Computed properties of Hf2TiNbN4 (R3m)

The starting structure is that of HfN (Fm-3m), with 1/4 of the Hf replaced by Nb and 1/4 of the Hf replaced by Ti in one ordered arrangement.

Method
We optimised the atoms and lattice with plane-wave PBEsol in VASP, keeping the symmetry. For comparison we relaxed it with the machine-learned potential PET-OMAD-S and r2SCAN (VASP).

Computing times, on virtual CPUs of a shared server
Method | k-points | Work | Runs | Total CPU time
PBEsol (VASP) | 12×12×12 | 6 cells of 8 atoms, relaxed | 29 | 2.1 h
r2SCAN (VASP) | 12×12×12 | 2 cells of 8 atoms, relaxed | 11 | 5.8 h
PET-OMAD-S | n/a | 6 cells of 8 atoms, relaxed, some with phonons and elastic constants | 107 | 1.6 min
This crystal was computed as one of a series. A total includes any relaxation, mostly from another method's geometry, and further runs for band edges, spin states, other properties or references, whose cells and meshes can differ.

The density of states is a broadened average over interpolated bands, and can be 20% or more from the value at the Fermi level itself.

Structure
The crystal is trigonal (R3m). Its primitive cell in JSON:
{"lattice_angstrom": [[-1.554, 2.6916, 0.0], [-1.554, -2.6916, 0.0], [1.554, -0.8972, 10.1622]], "species": ["N", "N", "N", "N", "Ti", "Nb", "Hf", "Hf"], "fractional": [[0.253, 0.6265, 0.8795], [0.7488, 0.8744, 0.6233], [0.2432, 0.1216, 0.3648], [0.7557, 0.3778, 0.1335], [0.4968, 0.7484, 0.2453], [0.0052, 0.0026, 0.0078], [0.5023, 0.2512, 0.7535], [0.9949, 0.4975, 0.4924]]}

Properties
Property | Method and value
Formation energy (eV/atom) | PBEsol gives −1.773, PET-OMAD-S gives −1.742
Volume per atom (Å³) | PBEsol gives 10.63, PET-OMAD-S gives 10.64, r2SCAN gives 10.91
Bulk modulus (GPa) | PET-OMAD-S gives 262
Density of states at E_F (states/eV per atom) | PBEsol gives 0.37, r2SCAN gives 0.37

It has no band gap in PBEsol, and the states at the Fermi level are mainly Ti d, Hf d and Nb d.

Stability
At 0 K, PET-OMAD-S finds it unstable, with imaginary vibration in a supercell of 32 atoms (down to 225i cm⁻¹).